Relaxed structures from a DFT study of interstitial As in Dy2O3 (Ia-3)

They can include metastable forms and reference structures, such as a clean host or a free molecule. Learned potentials proposed many of the starting structures, and made any amorphous part.

A periodic cell (AsDy32O48, charge -3), relaxed in r2SCAN:
81
Lattice="0 0 -10.5989 0 10.5989 0 10.5989 0 0" pbc="T T T"
Dy 2.646 2.92 -10.593
Dy 2.704 8.286 -10.589
Dy 5.383 10.514 -10.514
O 9.507 9.026 -10.147
O 6.738 3.813 -9.612
O 1.494 6.659 -9.604
O 3.832 1.311 -9.544
O 9.028 5.745 -9.508
O 1.052 3.775 -9.266
O 9.604 1.491 -9.237
O 4.279 9.097 -9.163
O 1.486 9.612 -9.162
O 6.734 1.02 -9.098
O 3.871 4.113 -9.088
O 5.748 6.387 -9.02
Dy 0.034 8.031 -8.361
Dy 5.308 2.594 -8.286
Dy 2.305 5.294 -7.996
Dy 7.538 5.263 -8.036
Dy 2.995 0.003 -7.901
Dy 8.36 0.029 -7.865
As 7.951 7.946 -7.947
Dy 10.59 2.701 -7.61
Dy 5.269 7.866 -7.534
O 10.155 9.514 -6.881
O 1.429 1.183 -6.808
O 9.162 4.275 -6.8
O 6.294 3.808 -6.66
O 3.814 6.285 -6.737
O 1.021 6.8 -6.734
O 4.247 1.522 -6.631
O 1.467 3.988 -6.353
O 6.865 10.142 -6.396
O 9.156 1.481 -6.288
O 3.804 9.237 -6.293
O 6.38 6.881 -5.738
Dy 10.513 5.382 -5.385
Dy 0.038 0.112 -5.26
Dy 2.652 2.378 -5.303
Dy 7.902 2.993 -5.296
Dy 5.186 5.261 -5.26
Dy 2.596 7.608 -5.307
Dy 7.86 8.359 -5.263
Dy 5.259 0.038 -5.186
O 9.095 6.733 -4.278
O 3.739 3.928 -4.16
O 1.519 9.264 -4.248
O 6.809 1.425 -4.117
O 9.542 3.83 -3.988
O 1.136 1.56 -3.928
O 4.113 6.808 -3.868
O 6.631 4.247 -3.777
O 1.309 6.351 -3.832
O 6.285 9.163 -3.811
O 9.237 9.602 -3.808
O 3.928 1.138 -3.738
Dy 0.003 7.994 -2.994
Dy 5.306 2.653 -2.92
Dy 8.285 5.308 -2.703
Dy 2.377 10.591 -2.654
Dy 2.92 5.304 -2.644
Dy 7.613 10.589 -2.595
Dy 10.591 2.644 -2.379
Dy 5.296 7.901 -2.303
O 1.371 4.158 -1.562
O 9.267 1.051 -1.521
O 6.661 6.294 -1.489
O 9.611 6.737 -1.483
O 3.988 9.544 -1.467
O 4.164 3.738 -1.37
O 1.183 9.087 -1.428
O 6.355 1.467 -1.312
O 9.088 3.871 -1.183
O 1.561 1.37 -1.138
O 3.779 6.631 -1.05
O 6.801 9.163 -1.019
Dy 0.042 5.259 -0.114
Dy 0.113 0.038 -0.038
Dy 7.997 2.302 -0.003
Dy 5.259 5.186 -0.036
Dy 8.035 7.539 -0.031

A periodic cell (AsDy32O48, charge -1), relaxed in r2SCAN:
81
Lattice="0 0 -10.5989 0 10.5989 0 10.5989 0 0" pbc="T T T"
Dy 10.529 0.045 -10.598
Dy 2.628 2.957 -10.569
O 3.91 1.403 -9.613
O 6.764 3.955 -9.555
O 1.514 6.574 -9.591
O 8.995 9.236 -9.576
O 1.18 9.208 -9.436
O 9.344 1.679 -9.285
O 4.272 9.048 -9.266
O 1.036 3.801 -9.223
O 6.338 6.785 -9.231
O 6.621 1.024 -9.105
O 3.924 4.254 -9.096
O 9.198 6.304 -9.127
Dy 5.333 2.688 -8.301
Dy 10.511 7.894 -8.248
As 0.936 10.578 -7.968
Dy 3.449 0.018 -7.932
Dy 8.29 0.002 -7.947
Dy 2.301 5.297 -7.948
Dy 7.594 5.302 -7.948
Dy 10.536 2.686 -7.646
Dy 5.33 7.92 -7.595
O 9.206 4.286 -6.782
O 3.924 6.348 -6.804
O 6.62 9.583 -6.792
O 6.348 3.821 -6.669
O 1.034 6.791 -6.678
O 4.3 1.574 -6.611
O 9.34 8.92 -6.616
O 1.255 1.351 -6.498
O 9.028 1.368 -6.321
O 1.508 4.011 -6.307
O 6.762 6.65 -6.344
O 3.911 9.204 -6.275
Dy 7.946 3.003 -5.291
Dy 5.27 5.297 -5.298
Dy 10.597 5.312 -5.298
Dy 2.628 7.64 -5.332
Dy 7.874 8.243 -5.252
Dy 10.548 10.551 -5.314
Dy 5.334 0.023 -5.237
Dy 2.625 2.363 -5.218
O 1.474 9.229 -4.28
O 6.803 1.399 -4.223
O 3.807 3.963 -4.215
O 9.072 6.654 -4.24
O 9.551 3.807 -3.927
O 4.239 6.806 -3.946
O 6.299 9.133 -3.893
O 3.921 1.075 -3.773
O 1.019 1.471 -3.848
O 6.656 4.27 -3.801
O 1.368 6.356 -3.805
O 9.191 9.534 -3.786
Dy 5.288 2.667 -2.978
Dy 10.582 7.952 -3.005
Dy 2.271 0 -2.652
Dy 7.606 0 -2.65
Dy 8.282 5.3 -2.65
Dy 2.966 5.301 -2.649
Dy 10.579 2.646 -2.302
Dy 5.28 7.937 -2.321
O 9.184 1.072 -1.521
O 1.367 4.24 -1.5
O 6.651 6.331 -1.504
O 1.022 9.129 -1.467
O 3.916 9.529 -1.517
O 6.297 1.466 -1.403
O 4.24 3.796 -1.355
O 9.55 6.794 -1.376
O 9.073 3.944 -1.062
O 3.804 6.641 -1.08
O 6.794 9.202 -1.077
O 1.468 1.369 -1.026
Dy 2.617 8.24 -0.079
Dy 5.328 10.58 -0.054
Dy 7.874 2.359 -0.047
Dy 0 5.285 -0.005
Dy 5.267 5.304 -0.002
Dy 7.939 7.595 -0.013

A periodic cell (AsDy32O48, charge +1), relaxed in r2SCAN:
81
Lattice="0 0 -10.5989 0 10.5989 0 10.5989 0 0" pbc="T T T"
Dy 5.358 0.022 -10.575
Dy 5.273 5.278 -10.575
Dy 0.029 5.359 -10.582
Dy 2.689 8.31 -10.589
Dy 2.662 3.019 -10.524
Dy 7.842 7.485 -10.508
As 0.733 0.732 -9.88
O 3.914 1.399 -9.567
O 6.808 3.945 -9.548
O 1.507 6.733 -9.534
O 9.013 9.151 -9.491
O 9.527 1.587 -9.192
O 1.039 3.917 -9.205
O 6.283 6.746 -9.167
O 4.289 9.136 -9.219
O 6.729 1.067 -9.097
O 3.94 4.261 -9.064
O 9.224 6.336 -9.072
O 1.409 9.537 -9.028
Dy 5.341 2.666 -8.276
Dy 10.592 7.95 -8.249
Dy 8.309 0.018 -7.917
Dy 3.02 0.077 -7.943
Dy 2.327 5.342 -7.937
Dy 7.618 5.285 -7.909
Dy 0.078 2.662 -7.587
Dy 5.306 7.977 -7.588
O 9.254 4.25 -6.79
O 3.955 6.368 -6.777
O 6.696 9.576 -6.784
O 1.397 1.038 -6.691
O 4.261 1.538 -6.666
O 1.055 6.808 -6.659
O 6.368 3.826 -6.649
O 9.565 9.116 -6.604
O 3.814 9.255 -6.355
O 9.136 1.385 -6.311
O 1.539 3.94 -6.343
O 6.825 6.701 -6.313
Dy 5.279 0.029 -5.332
Dy 2.666 2.328 -5.265
Dy 7.977 3.016 -5.298
Dy 0.029 5.272 -5.326
Dy 5.319 5.32 -5.284
Dy 2.694 7.618 -5.317
Dy 7.948 8.296 -5.28
Dy 0.019 0.031 -5.248
O 6.745 1.437 -4.32
O 9.134 6.668 -4.269
O 1.531 9.222 -4.27
O 3.826 3.955 -4.237
O 1.07 1.508 -3.875
O 9.576 3.822 -3.907
O 1.436 6.286 -3.858
O 4.292 6.824 -3.903
O 6.334 9.135 -3.938
O 3.944 1.056 -3.799
O 6.7 4.291 -3.779
O 9.277 9.574 -3.592
Dy 0.092 7.846 -3.116
Dy 5.284 2.694 -2.985
Dy 7.487 0.094 -2.761
Dy 8.297 5.325 -2.655
Dy 2.355 10.589 -2.657
Dy 3.014 5.306 -2.626
Dy 0.017 2.686 -2.296
Dy 5.327 7.95 -2.307
O 9.15 1.111 -1.589
O 1.383 4.291 -1.467
O 6.668 6.335 -1.469
O 1.113 9.016 -1.455
O 4 9.563 -1.489
O 6.333 1.529 -1.38
O 4.251 3.817 -1.351
O 9.574 7.013 -1.325
O 1.591 1.412 -1.075
O 9.116 3.999 -1.038
O 3.822 6.695 -1.028
O 7.011 9.274 -1.034
Dy 9.776 9.775 -0.828
Dy 7.952 2.356 -0.013

A periodic cell (AsDy32O48, charge +3), relaxed in r2SCAN:
81
Lattice="0 0 -10.5989 0 10.5989 0 10.5989 0 0" pbc="T T T"
Dy 2.766 3.124 -10.555
Dy 7.874 7.52 -10.575
Dy 5.355 10.594 -10.583
O 3.889 1.401 -9.588
O 6.808 3.942 -9.57
As 1.067 1.067 -9.535
O 1.485 6.803 -9.517
O 9.008 9.133 -9.505
O 9.871 1.255 -9.404
O 1.196 9.869 -9.35
O 1.017 3.887 -9.204
O 6.308 6.776 -9.203
O 4.204 9.138 -9.196
O 6.804 1.089 -9.12
O 3.929 4.281 -9.097
O 9.241 6.335 -9.075
Dy 5.362 2.675 -8.295
Dy 10.538 7.909 -8.255
Dy 7.605 5.307 -7.928
Dy 2.309 5.362 -7.93
Dy 8.294 10.559 -7.897
Dy 3.126 0.051 -7.835
Dy 5.303 7.944 -7.594
Dy 0.048 2.769 -7.479
O 9.233 4.282 -6.772
O 3.929 6.358 -6.784
O 6.691 9.566 -6.802
O 1.4 1.018 -6.716
O 4.282 1.508 -6.674
O 6.357 3.821 -6.675
O 1.036 6.812 -6.663
O 9.576 9.118 -6.626
O 9.137 1.409 -6.399
O 1.507 3.93 -6.322
O 6.799 6.69 -6.339
O 3.832 9.233 -6.323
Dy 5.317 0.004 -5.292
Dy 7.944 3.011 -5.302
Dy 0.004 5.313 -5.288
Dy 5.31 5.311 -5.294
Dy 2.678 7.606 -5.295
Dy 7.946 8.278 -5.288
Dy 10.592 0.022 -5.25
Dy 2.675 2.31 -5.242
O 6.777 1.402 -4.295
O 9.104 6.66 -4.264
O 1.528 9.241 -4.27
O 3.82 3.93 -4.246
O 9.565 3.804 -3.912
O 4.266 6.799 -3.915
O 6.342 9.104 -3.945
O 3.942 1.036 -3.793
O 1.088 1.485 -3.801
O 6.69 4.267 -3.806
O 1.401 6.309 -3.828
O 9.246 9.563 -3.709
Dy 0.029 7.873 -3.083
Dy 5.308 2.678 -3
Dy 7.521 0.029 -2.73
Dy 3.009 5.305 -2.66
Dy 8.277 5.319 -2.658
Dy 2.351 10.537 -2.697
Dy 10.558 2.707 -2.309
Dy 5.316 7.948 -2.328
O 9.132 1.1 -1.594
O 1.408 4.204 -1.47
O 6.658 6.341 -1.501
O 1.099 9.01 -1.471
O 3.979 9.578 -1.485
O 6.335 1.531 -1.364
O 4.28 3.831 -1.372
O 9.562 6.895 -1.359
O 9.118 3.979 -1.029
O 3.805 6.692 -1.038
O 6.895 9.245 -1.042
O 1.254 1.196 -0.733
Dy 10.064 10.065 -0.541
Dy 7.909 2.352 -0.067
Dy 5.311 5.316 -0.002
Dy 0.022 5.354 -0.012
Dy 2.708 8.293 -0.048

A periodic cell (AsDy32O48, charge +5), relaxed in r2SCAN:
81
Lattice="0 0 -10.5989 0 10.5989 0 10.5989 0 0" pbc="T T T"
O 3.808 1.389 -9.563
O 6.766 3.965 -9.63
O 1.48 6.667 -9.512
O 4.155 9.088 -9.273
O 9.512 1.479 -9.23
O 1.057 3.78 -9.219
O 8.687 9.112 -9.223
O 6.623 1.143 -9.09
O 3.929 4.309 -9.142
O 6.674 7.214 -9.112
O 1.332 9.631 -9.133
O 9.114 6.673 -8.678
Dy 5.23 2.691 -8.296
Dy 0.299 7.971 -8.199
Dy 2.978 0.054 -7.973
Dy 7.698 5.001 -7.971
Dy 8.199 0.296 -7.927
Dy 2.321 5.243 -7.924
As 7.949 7.947 -7.948
Dy 5.002 7.926 -7.697
Dy 0.067 2.607 -7.601
O 6.785 9.223 -7.207
O 1.369 0.988 -6.756
O 9.273 4.153 -6.807
O 3.969 6.265 -6.766
O 9.226 8.686 -6.783
O 4.242 1.516 -6.678
O 6.385 3.817 -6.667
O 7.211 6.782 -6.671
O 1.145 6.807 -6.624
O 3.819 9.229 -6.385
O 9.13 1.332 -6.268
O 1.489 3.909 -6.335
Dy 5.201 0.047 -5.251
Dy 2.637 2.313 -5.297
Dy 0.01 5.289 -5.29
Dy 0.047 0.046 -5.203
Dy 7.974 2.978 -5.242
Dy 5.253 5.201 -5.249
Dy 2.691 7.6 -5.231
Dy 7.926 8.199 -5.002
O 6.754 1.368 -4.309
O 3.823 3.92 -4.269
O 9.091 6.625 -4.153
O 1.515 9.218 -4.245
O 6.266 9.13 -3.965
O 1.029 1.475 -3.921
O 9.564 3.81 -3.909
O 4.309 6.753 -3.93
O 3.921 1.029 -3.822
O 6.679 4.243 -3.78
O 1.39 6.332 -3.809
O 9.23 9.51 -3.818
Dy 5.297 2.638 -2.986
Dy 0.058 7.923 -2.977
Dy 7.601 0.067 -2.69
Dy 2.986 5.297 -2.661
Dy 2.312 -0.001 -2.639
Dy 8.297 5.231 -2.607
Dy 0.001 2.659 -2.315
Dy 5.24 7.972 -2.321
O 9.219 1.055 -1.517
O 1.378 4.267 -1.477
O 6.667 6.386 -1.479
O 3.909 9.563 -1.49
O 6.333 1.489 -1.39
O 4.269 3.821 -1.378
O 0.989 9.142 -1.369
O 9.63 6.767 -1.33
O 3.782 6.676 -1.054
O 6.805 9.272 -1.145
O 1.476 1.377 -1.03
O 9.144 3.929 -0.989
Dy 7.969 7.699 -0.297
Dy 7.924 2.319 -0.056
Dy 5.249 5.248 -0.098
Dy 2.607 8.296 -0.068
Dy 5.287 0.01 -0.01
Dy 0.047 0.096 -0.05
Dy 2.661 2.984 -0.001
Dy 0.099 5.249 -0.048

A periodic cell (AsDy32O48, charge -2, atomic moments summing to 0.6 μB), relaxed in r2SCAN:
81
Lattice="0 0 -10.5989 0 10.5989 0 10.5989 0 0" pbc="T T T"
Dy 2.621 2.95 -10.567
Dy 5.253 5.298 -10.578
O 3.915 1.399 -9.62
O 1.52 6.57 -9.602
O 8.989 9.234 -9.56
O 6.756 3.944 -9.542
O 1.168 9.196 -9.448
O 9.345 1.673 -9.296
O 4.266 9.052 -9.272
O 1.029 3.803 -9.228
O 6.326 6.782 -9.223
O 6.619 1.017 -9.099
O 3.915 4.23 -9.076
O 9.204 6.305 -9.128
Dy 5.341 2.692 -8.281
Dy 10.5 7.895 -8.234
Dy 7.601 5.292 -7.951
As 0.934 10.56 -7.975
Dy 3.458 0.024 -7.935
Dy 2.318 5.306 -7.948
Dy 8.278 10.584 -7.935
Dy 10.545 2.672 -7.649
Dy 5.327 7.92 -7.599
O 9.221 4.271 -6.798
O 3.94 6.36 -6.784
O 6.61 9.586 -6.785
O 1.041 6.783 -6.692
O 4.285 1.591 -6.617
O 6.359 3.84 -6.648
O 9.325 8.904 -6.58
O 1.263 1.33 -6.492
O 6.793 6.669 -6.429
O 9.031 1.362 -6.33
O 1.522 3.996 -6.337
O 3.901 9.216 -6.28
Dy 7.949 2.998 -5.291
Dy 0.014 5.301 -5.308
Dy 2.621 7.646 -5.341
Dy 10.526 10.527 -5.323
Dy 5.325 0.043 -5.244
Dy 2.628 2.382 -5.215
Dy 5.373 5.405 -5.188
Dy 7.814 8.195 -5.176
O 9.179 6.665 -4.296
O 1.466 9.236 -4.286
O 6.805 1.399 -4.234
O 3.827 3.984 -4.206
O 9.549 3.822 -3.938
O 4.136 6.836 -3.927
O 6.263 9.231 -3.883
O 3.91 1.088 -3.784
O 1.019 1.486 -3.844
O 6.673 4.178 -3.774
O 1.365 6.342 -3.808
O 9.184 9.534 -3.771
Dy 5.279 2.662 -2.969
Dy 10.589 7.949 -3.017
Dy 2.277 0.001 -2.658
Dy 7.598 0.007 -2.652
Dy 8.222 5.386 -2.723
Dy 2.959 5.303 -2.649
Dy 5.373 7.853 -2.382
Dy 10.559 2.665 -2.311
O 9.184 1.081 -1.519
O 1.357 4.237 -1.498
O 1.034 9.13 -1.475
O 3.933 9.521 -1.539
O 6.297 1.461 -1.396
O 6.661 6.272 -1.385
O 9.546 6.812 -1.388
O 4.226 3.784 -1.341
O 9.05 3.967 -1.079
O 3.816 6.636 -1.081
O 6.811 9.187 -1.079
O 1.459 1.366 -1.024
Dy 7.871 2.374 -0.055
Dy 2.631 8.242 -0.101
Dy 5.325 10.557 -0.074
Dy 10.519 0.047 0
Dy 10.584 5.288 -0.021
Dy 7.935 7.582 -0.001

A periodic cell (AsDy32O48, atomic moments summing to 0.8 μB), relaxed in r2SCAN:
81
Lattice="0 0 -10.5989 0 10.5989 0 10.5989 0 0" pbc="T T T"
Dy 2.636 2.979 -10.591
O 3.856 1.39 -9.592
O 6.759 3.951 -9.555
O 1.485 6.621 -9.572
O 9.08 9.239 -9.557
O 9.34 1.677 -9.283
O 1.355 9.328 -9.303
O 1.038 3.809 -9.231
O 6.339 6.794 -9.23
O 4.277 9.075 -9.25
O 6.611 1.026 -9.109
O 3.916 4.257 -9.104
O 9.203 6.309 -9.115
Dy 5.315 2.68 -8.303
Dy 10.531 7.862 -8.25
Dy 2.304 5.299 -7.95
Dy 7.584 5.299 -7.95
Dy 3.339 0.005 -7.942
Dy 8.251 0 -7.95
As 0.754 10.588 -7.946
Dy 10.536 2.728 -7.651
Dy 5.314 7.921 -7.597
O 9.205 4.287 -6.788
O 3.916 6.343 -6.796
O 6.611 9.575 -6.792
O 6.341 3.806 -6.67
O 1.036 6.787 -6.67
O 1.378 1.269 -6.61
O 4.285 1.528 -6.644
O 9.34 8.925 -6.62
O 9.088 1.361 -6.342
O 1.486 3.977 -6.327
O 6.76 6.65 -6.346
O 3.86 9.211 -6.303
Dy 7.946 2.992 -5.298
Dy 5.279 5.296 -5.299
Dy 10.592 5.309 -5.287
Dy 2.634 7.622 -5.311
Dy 7.873 8.235 -5.253
Dy 10.537 10.536 -5.254
Dy 5.315 0.007 -5.25
Dy 2.647 2.361 -5.228
O 1.474 9.225 -4.258
O 6.8 1.384 -4.246
O 3.805 3.954 -4.229
O 9.082 6.657 -4.232
O 1.02 1.477 -3.896
O 9.546 3.804 -3.935
O 4.246 6.802 -3.938
O 6.302 9.13 -3.893
O 3.915 1.073 -3.782
O 6.663 4.26 -3.808
O 1.368 6.351 -3.8
O 9.202 9.532 -3.776
Dy 5.295 2.664 -2.985
Dy 10.583 7.938 -2.982
Dy 7.596 0 -2.65
Dy 2.978 5.301 -2.65
Dy 8.275 5.3 -2.651
Dy 2.284 0 -2.65
Dy 10.581 2.661 -2.319
Dy 5.291 7.937 -2.316
O 9.199 1.068 -1.527
O 1.367 4.248 -1.505
O 6.661 6.341 -1.495
O 3.913 9.529 -1.516
O 6.299 1.468 -1.407
O 4.247 3.8 -1.365
O 9.546 6.796 -1.366
O 1.02 9.123 -1.409
O 9.082 3.942 -1.068
O 3.803 6.648 -1.069
O 6.797 9.215 -1.056
O 1.472 1.375 -1.042
Dy 2.645 8.241 -0.072
Dy 10.534 0.064 -0.042
Dy 7.871 2.365 -0.05
Dy 5.278 5.305 -0.003
Dy 10.592 5.288 -0.015
Dy 7.943 7.608 -0.005
Dy 5.312 10.591 -0.047

A periodic cell (AsDy32O48, charge +2, atomic moments summing to 0.8 μB), relaxed in r2SCAN:
81
Lattice="0 0 -10.5989 0 10.5989 0 10.5989 0 0" pbc="T T T"
Dy 5.359 0.015 -10.573
Dy 5.286 5.288 -10.584
Dy 0.031 5.359 -10.589
Dy 2.697 3.054 -10.542
Dy 7.847 7.492 -10.51
As 0.819 0.82 -9.785
O 3.893 1.392 -9.572
O 6.808 3.942 -9.551
O 1.505 6.749 -9.526
O 9.025 9.149 -9.492
O 9.622 1.477 -9.264
O 1.032 3.893 -9.213
O 6.284 6.747 -9.17
O 4.261 9.134 -9.212
O 6.748 1.078 -9.099
O 3.932 4.262 -9.083
O 9.231 6.334 -9.069
O 1.338 9.624 -9.13
Dy 5.342 2.669 -8.28
Dy 10.577 7.939 -8.254
Dy 3.054 0.063 -7.907
Dy 2.324 5.342 -7.935
Dy 7.612 5.29 -7.911
Dy 8.301 10.591 -7.906
Dy 0.062 2.698 -7.55
Dy 5.306 7.964 -7.588
O 9.248 4.255 -6.787
O 3.948 6.362 -6.779
O 6.694 9.569 -6.784
O 1.391 1.032 -6.712
O 4.261 1.521 -6.672
O 6.362 3.826 -6.656
O 1.053 6.809 -6.662
O 9.568 9.115 -6.598
O 3.818 9.248 -6.35
O 9.134 1.393 -6.342
O 1.521 3.933 -6.343
O 6.821 6.699 -6.314
Dy 5.287 0.02 -5.318
Dy 2.669 2.324 -5.262
Dy 7.964 3.016 -5.299
Dy 0.02 5.287 -5.317
Dy 5.317 5.317 -5.287
Dy 2.694 7.613 -5.315
Dy 7.947 8.288 -5.276
Dy 0.015 0.032 -5.245
O 6.747 1.434 -4.32
O 9.131 6.67 -4.261
O 1.535 9.232 -4.27
O 3.825 3.948 -4.243
O 1.078 1.506 -3.856
O 9.569 3.82 -3.911
O 1.434 6.284 -3.858
O 4.29 6.822 -3.905
O 6.343 9.132 -3.934
O 3.942 1.053 -3.796
O 6.699 4.291 -3.783
O 9.287 9.582 -3.566
Dy 0.095 7.848 -3.113
Dy 5.29 2.694 -2.992
Dy 7.491 0.095 -2.757
Dy 8.287 5.328 -2.657
Dy 2.351 10.578 -2.665
Dy 3.016 5.306 -2.641
Dy 10.59 2.699 -2.303
Dy 5.328 7.948 -2.317
O 9.149 1.112 -1.579
O 1.392 4.262 -1.47
O 6.67 6.344 -1.473
O 1.112 9.026 -1.456
O 4.006 9.568 -1.49
O 6.334 1.535 -1.373
O 4.254 3.818 -1.357
O 9.582 7.039 -1.317
O 1.476 1.339 -0.981
O 9.114 4.007 -1.036
O 3.82 6.694 -1.036
O 7.038 9.288 -1.023
Dy 9.79 9.789 -0.815
Dy 7.939 2.351 -0.026
Dy 2.698 8.301 -0.014

A periodic cell (AsDy32O48, charge +4, atomic moments summing to 0.9 μB), relaxed in r2SCAN:
81
Lattice="0 0 -10.5989 0 10.5989 0 10.5989 0 0" pbc="T T T"
Dy 7.882 7.533 -10.576
Dy 5.353 10.573 -10.597
O 3.763 1.375 -9.582
O 6.796 3.938 -9.565
As 1.106 1.107 -9.499
O 1.484 6.775 -9.516
O 9.033 9.144 -9.5
O 9.933 1.28 -9.35
O 1.255 9.934 -9.326
O 1.023 3.764 -9.229
O 6.322 6.782 -9.207
O 4.216 9.121 -9.2
O 6.774 1.09 -9.121
O 3.925 4.275 -9.117
O 9.244 6.32 -9.074
Dy 5.343 2.685 -8.28
Dy 10.533 7.886 -8.244
Dy 2.324 5.345 -7.919
Dy 7.59 5.309 -7.928
Dy 8.279 10.553 -7.889
Dy 3.155 10.581 -7.813
Dy 5.315 7.927 -7.591
Dy 10.581 2.792 -7.448
O 1.376 1.023 -6.841
O 3.923 6.339 -6.793
O 6.691 9.558 -6.801
O 4.274 1.486 -6.678
O 6.338 3.81 -6.68
O 9.206 4.306 -6.749
O 1.039 6.798 -6.666
O 9.572 9.115 -6.631
O 9.121 1.405 -6.388
O 1.486 3.926 -6.329
O 6.798 6.685 -6.334
O 3.854 9.206 -6.299
Dy 5.333 -0.001 -5.281
Dy 10.573 0.008 -5.251
Dy 2.685 2.325 -5.26
Dy 7.926 3.014 -5.289
Dy 0 5.323 -5.271
Dy 5.311 5.312 -5.293
Dy 2.676 7.591 -5.295
Dy 7.945 8.272 -5.283
O 6.782 1.398 -4.282
O 3.81 3.924 -4.265
O 1.529 9.244 -4.284
O 9.106 6.671 -4.249
O 9.557 3.805 -3.913
O 4.27 6.799 -3.919
O 6.356 9.106 -3.934
O 3.938 1.039 -3.806
O 1.089 1.484 -3.83
O 6.685 4.271 -3.806
O 1.398 6.323 -3.822
O 9.258 9.579 -3.722
Dy 0.028 7.882 -3.071
Dy 5.309 2.677 -3.014
Dy 7.533 0.029 -2.723
Dy 3.014 5.316 -2.677
Dy 8.272 5.323 -2.659
Dy 2.36 10.533 -2.718
Dy 10.552 2.716 -2.325
Dy 5.323 7.945 -2.332
O 9.144 1.105 -1.57
O 1.405 4.217 -1.484
O 6.67 6.355 -1.498
O 1.104 9.034 -1.46
O 3.975 9.573 -1.491
O 6.321 1.531 -1.361
O 4.306 3.855 -1.398
O 9.579 6.883 -1.347
O 9.115 3.975 -1.032
O 3.805 6.692 -1.046
O 6.884 9.258 -1.025
O 1.279 1.256 -0.672
Dy 10.092 10.093 -0.511
Dy 7.885 2.362 -0.071
Dy 2.716 8.28 -0.053
Dy 2.792 3.156 -0.024
Dy 5.322 5.333 -0.006
Dy 0.008 5.354 -0.032

A periodic cell (AsDy32O48, atomic moments summing to 0.8 μB), relaxed in r2SCAN:
81
Lattice="0 0 -10.5989 0 10.5989 0 10.5989 0 0" pbc="T T T"
Dy 10.556 0.019 -10.589
Dy 2.673 8.37 -10.569
O 4.149 1.778 -10.353
As 2.647 0.721 -9.95
O 6.757 3.926 -9.574
O 1.473 6.718 -9.577
O 9.095 9.26 -9.572
O 9.528 1.518 -9.241
O 0.969 3.941 -9.238
O 6.369 6.806 -9.215
O 6.646 1.039 -9.103
O 3.898 4.322 -9.109
O 9.182 6.354 -9.121
O 4.301 9.043 -9.125
O 1.303 9.469 -8.932
Dy 5.257 2.65 -8.363
Dy 10.536 7.924 -8.26
Dy 7.603 5.274 -7.973
Dy 2.283 5.358 -7.956
Dy 8.29 0.024 -7.945
Dy 0.05 2.64 -7.655
Dy 5.35 7.923 -7.561
Dy 2.835 10.323 -7.522
O 4.19 1.4 -6.779
O 9.241 4.251 -6.837
O 3.924 6.337 -6.786
O 6.708 9.555 -6.792
O 1.327 1.028 -6.681
O 6.308 3.757 -6.722
O 1.041 6.819 -6.667
O 9.544 9.127 -6.654
O 9.097 1.397 -6.362
O 1.504 3.937 -6.37
O 6.838 6.627 -6.333
O 3.944 9.117 -6.13
Dy 5.381 0.035 -5.292
Dy 2.65 2.331 -5.301
Dy 7.948 3.009 -5.337
Dy 5.297 5.266 -5.326
Dy 10.591 5.3 -5.32
Dy 2.655 7.558 -5.253
Dy 7.968 8.283 -5.297
Dy 10.541 0.045 -5.237
O 6.833 1.403 -4.258
O 3.803 3.938 -4.277
O 9.126 6.68 -4.263
O 1.514 9.26 -4.287
O 9.536 3.829 -3.968
O 1.044 1.538 -3.94
O 4.292 6.774 -3.942
O 6.388 9.131 -3.942
O 3.957 1.083 -3.841
O 6.669 4.26 -3.824
O 1.365 6.364 -3.828
O 9.235 9.54 -3.781
Dy 5.303 2.671 -2.953
Dy 0.02 7.971 -2.99
Dy 2.359 0.032 -2.663
Dy 7.639 0.024 -2.657
Dy 8.276 5.324 -2.676
Dy 3.02 5.373 -2.688
Dy 5.332 7.949 -2.361
Dy 10.583 2.718 -2.35
O 1.312 4.417 -1.572
O 4.01 9.517 -1.605
O 9.278 1.067 -1.502
O 4.289 3.983 -1.459
O 6.684 6.357 -1.495
O 6.427 1.485 -1.409
O 9.524 6.854 -1.398
O 1.048 9.164 -1.376
O 1.562 1.595 -1.234
O 9.076 3.963 -1.069
O 6.841 9.229 -1.085
O 3.8 6.735 -1.042
Dy 2.584 3.342 -0.099
Dy 7.941 2.336 -0.017
Dy 5.303 5.37 -0.009
Dy 10.547 5.388 -0.02
Dy 7.941 7.626 -0.011
Dy 5.369 10.526 -0.031
